Relaxed structures: PtSe

Films of PtSe were cut with (110) or (101) faces. Each has the bulk's composition, and bare surfaces. The in-plane lattice was held at the bulk's, and all atoms relaxed.

PtSe (P42/m), relaxed in r2SCAN (VASP):
{"group": "P4_2/m", "cell": {"a": 6.763, "c": 6.949}, "sites": [["Pt", "2c", 0, 0.5, 0], ["Pt", "2e", 0, 0, 0.25], ["Pt", "4j", 0.2576, 0.5291, 0.5], ["Se", "8k", 0.1941, 0.3072, 0.2273]]}

The (110) surface of PtSe (P42/m), 11.9 Å film, relaxed in r2SCAN (VASP):
40
Lattice="6.9497 0 0 0 9.5639 0 0 0 24.5217" pbc="T T F"
Se 2.239 7.038 6.717
Se 4.711 7.038 6.717
Pt 3.475 0.944 7.102
Pt 2.011 4.834 7.627
Pt 4.939 4.834 7.627
Se 1.824 2.447 7.956
Se 5.125 2.447 7.956
Pt 3.475 8.222 8.504
Pt 0 1.106 8.855
Pt 3.475 2.399 9.8
Pt 0 7.205 9.807
Se 1.575 5.365 9.939
Se 5.374 5.365 9.939
Se 1.584 9.035 9.862
Se 5.366 9.035 9.862
Pt 0 3.786 10.998
Pt 3.475 6.124 11.261
Se 1.9 2.378 11.668
Se 5.05 2.378 11.668
Pt 1.733 0 12.261
Pt 5.217 0 12.261
Se 1.9 7.186 12.854
Se 5.05 7.186 12.854
Pt 3.475 3.44 13.261
Pt 0 5.778 13.524
Se 1.575 4.199 14.583
Se 5.374 4.199 14.583
Se 1.584 0.529 14.66
Se 5.366 0.529 14.66
Pt 0 2.359 14.714
Pt 3.475 7.165 14.722
Pt 0 8.458 15.667
Pt 3.475 1.342 16.018
Se 1.824 7.117 16.566
Se 5.125 7.117 16.566
Pt 2.011 4.73 16.894
Pt 4.939 4.73 16.894
Pt 3.475 8.62 17.42
Se 2.239 2.525 17.805
Se 4.711 2.525 17.805

The (110) surface of PtSe (P42/m), 11.9 Å film, relaxed in PBEsol (GPAW):
40
Lattice="6.9173 0 0 0 9.4902 0 0 0 24.5217" pbc="T T F"
Se 2.217 7.032 6.754
Se 4.7 7.032 6.754
Pt 3.459 0.893 7.188
Pt 2.048 4.824 7.633
Pt 4.87 4.824 7.633
Se 1.82 2.448 7.962
Se 5.098 2.448 7.962
Pt 3.459 8.139 8.571
Pt 0 1.148 8.895
Pt 3.459 2.391 9.803
Pt 0 7.159 9.809
Se 1.566 5.32 9.943
Se 5.351 5.32 9.943
Se 1.572 8.987 9.882
Se 5.346 8.987 9.882
Pt 0 3.754 11.012
Pt 3.459 6.076 11.251
Se 1.895 2.363 11.674
Se 5.022 2.363 11.674
Pt 1.711 0 12.261
Pt 5.206 0 12.261
Se 1.895 7.127 12.847
Se 5.022 7.127 12.847
Pt 3.459 3.414 13.271
Pt 0 5.736 13.51
Se 1.572 0.503 14.64
Se 5.346 0.503 14.64
Se 1.566 4.17 14.579
Se 5.351 4.17 14.579
Pt 0 2.331 14.713
Pt 3.459 7.1 14.719
Pt 0 8.342 15.627
Pt 3.459 1.351 15.951
Se 1.82 7.042 16.56
Se 5.098 7.042 16.56
Pt 2.048 4.666 16.889
Pt 4.87 4.666 16.889
Pt 3.459 8.597 17.334
Se 2.217 2.459 17.768
Se 4.7 2.459 17.768

The (101) surface of PtSe (P42/m), 9.6 Å film, relaxed in r2SCAN (VASP):
32
Lattice="9.697 0 0 0 6.7627 0 0 0 22.3744" pbc="T T F"
Se 9.518 1.508 6.727
Se 4.723 2.038 6.709
Pt 7.146 1.746 6.793
Pt 3.845 0.117 7.879
Pt 1.123 3.225 7.905
Se 7.754 5.454 8.499
Se 2.961 4.7 8.635
Pt 0.145 6.73 8.638
Pt 5.006 3.409 8.769
Se 2.121 1.299 8.924
Se 7.01 2.122 9.089
Pt 8.732 3.639 9.883
Pt 6.322 6.743 10.064
Se 0.398 5.49 10.727
Se 5.243 4.663 10.838
Pt 2.8 4.982 11.074
Pt 2.49 1.781 11.301
Se 0.046 2.1 11.536
Se 4.891 1.273 11.648
Pt 8.664 0.02 12.31
Pt 6.254 3.124 12.491
Se 7.977 4.641 13.286
Se 3.169 5.463 13.451
Pt 0.284 3.354 13.606
Pt 5.144 0.033 13.736
Se 2.329 2.062 13.74
Se 7.233 1.309 13.875
Pt 4.167 3.538 14.469
Pt 1.444 6.646 14.495
Pt 7.84 5.016 15.582
Se 5.468 5.255 15.647
Se 0.566 4.725 15.666

The (101) surface of PtSe (P42/m), 9.6 Å film, relaxed in PBEsol (GPAW):
32
Lattice="9.6375 0 0 0 6.7106 0 0 0 22.3744" pbc="T T F"
Se 4.691 2.021 6.725
Se 9.456 1.545 6.773
Pt 7.096 1.744 6.808
Pt 3.907 0.138 7.999
Pt 1.069 3.272 7.964
Se 7.697 5.415 8.496
Pt 0.151 6.683 8.637
Se 2.946 4.691 8.66
Pt 4.969 3.38 8.775
Se 2.113 1.322 8.926
Se 6.968 2.107 9.109
Pt 8.677 3.62 9.888
Pt 6.283 6.685 10.069
Se 0.402 5.457 10.728
Se 5.213 4.614 10.848
Pt 2.779 4.899 11.094
Pt 2.478 1.812 11.281
Se 0.044 2.096 11.527
Se 4.855 1.253 11.647
Pt 8.611 0.025 12.305
Pt 6.218 3.091 12.486
Se 7.926 4.603 13.266
Se 3.144 5.389 13.448
Pt 0.288 3.331 13.599
Pt 5.107 0.027 13.738
Se 2.311 2.019 13.715
Se 7.197 1.295 13.878
Pt 4.188 3.438 14.41
Pt 1.35 6.573 14.376
Se 0.566 4.69 15.649
Pt 7.799 4.967 15.567
Se 5.439 5.166 15.602
